Cs3ReO4 (Imm2)

The starting structure is a calculated one from the Alexandria database (agm003558999).

The geometry is from PBEsol (our DFT code, 420 eV cutoff) under symmetry constraints. Values from the machine-learned potential MACE-MPA-0 follow a separate relaxation.

Computing times, on virtual CPUs of a shared AMD EPYC server
Method | k-points | One run
PBEsol (our DFT code) | 6×6×6 | 60 s on 1 CPU
r2SCAN (VASP) | 6×6×6 | not given
TASK (VASP) | 6×6×6 | not given
HSE06 (our DFT code) | 2×2×2 | 25 s on 1 CPU
HSEsol (our DFT code) | 2×2×2 | 24 s on 1 CPU
MACE-MPA-0 | n/a | under 1 s on 1 CPU
One run is the wall time to compute the 8-atom cell from scratch, at fixed geometry with those k-points, plus any analysis of its bands, orbitals and charges, which differs between methods. Semilocal runs correct the energies, forces and stresses of HSE06 (our DFT code) and HSEsol (our DFT code) for a coarse k-mesh, and a single run's time leaves them out.

The crystal is orthorhombic (Imm2). Its primitive cell in JSON:
{"lattice_angstrom": [[-3.2472, 4.7079, 3.1645], [3.2472, -4.7079, 3.1645], [3.2472, 4.7079, -3.1645]], "species": ["O", "O", "O", "O", "Cs", "Cs", "Cs", "Re"], "fractional": [[0.3768, 0.6139, 0.237], [0.3768, 0.1398, 0.763], [0.3526, 0.0401, 0.3125], [0.7276, 0.0401, 0.6875], [0.9928, 0.9928, 0.0], [0.7364, 0.489, 0.2474], [0.2416, 0.489, 0.7526], [0.4687, 0.9687, 0.5]]}

Re has 4 O at 1.80 to 1.82 Å.

Method | Formation energy (eV/atom)
PBEsol | −1.674
MACE-MPA-0 | −1.739

The hybrid HSEsol in the program VASP has no result, as it failed a test of convergence.

At 0 K, PBEsol finds it unstable against strain.